Relaxed structures: Hf2Ni2Sn

A uniaxial stress strained Hf2Ni2Sn along [100]. Positive strain is tensile. Indices refer to the conventional cell of the ordered crystal (P4/mbm). The atoms and the rest of the lattice relaxed, so that the only stress is the imposed one.

Hf2Ni2Sn (P4/mbm), unstable to distortion according to a learned potential, relaxed in PBE (VASP):
{"group": "P4/mbm", "cell": {"a": 7.075, "c": 3.396}, "sites": [["Hf", "4h", 0.1658, 0.3342, 0.5], ["Ni", "4g", 0.1257, 0.6257, 0], ["Sn", "2a", 0, 0, 0]]}

Hf2Ni2Sn (P4/mbm), +0.75% uniaxial strain along [100], relaxed in PBE (VASP):
{"group": "Pbam", "cell": {"a": 7.06, "b": 7.128, "c": 3.386}, "sites": [["Hf", "4h", 0.1656, 0.6661, 0.5], ["Ni", "4g", 0.126, 0.3747, 0], ["Sn", "2a", 0, 0, 0]]}

Hf2Ni2Sn (P4/mbm), +1.5% uniaxial strain along [100], relaxed in PBE (VASP):
{"group": "Pbam", "cell": {"a": 7.051, "b": 7.182, "c": 3.374}, "sites": [["Hf", "4h", 0.1654, 0.6663, 0.5], ["Ni", "4g", 0.1263, 0.3752, 0], ["Sn", "2a", 0, 0, 0]]}

Hf2Ni2Sn (P4/mbm), +2.25% uniaxial strain along [100], relaxed in PBE (VASP):
{"group": "Pbam", "cell": {"a": 7.039, "b": 7.235, "c": 3.363}, "sites": [["Hf", "4h", 0.1651, 0.6666, 0.5], ["Ni", "4g", 0.1266, 0.3758, 0], ["Sn", "2a", 0, 0, 0]]}

Hf2Ni2Sn (P4/mbm), +2.25% uniaxial strain along [100], other dimensions held, relaxed in PBE (VASP):
{"group": "Pbam", "cell": {"a": 7.075, "b": 7.235, "c": 3.396}, "sites": [["Hf", "4h", 0.1646, 0.6658, 0.5], ["Ni", "4g", 0.1263, 0.3755, 0], ["Sn", "2a", 0, 0, 0]]}
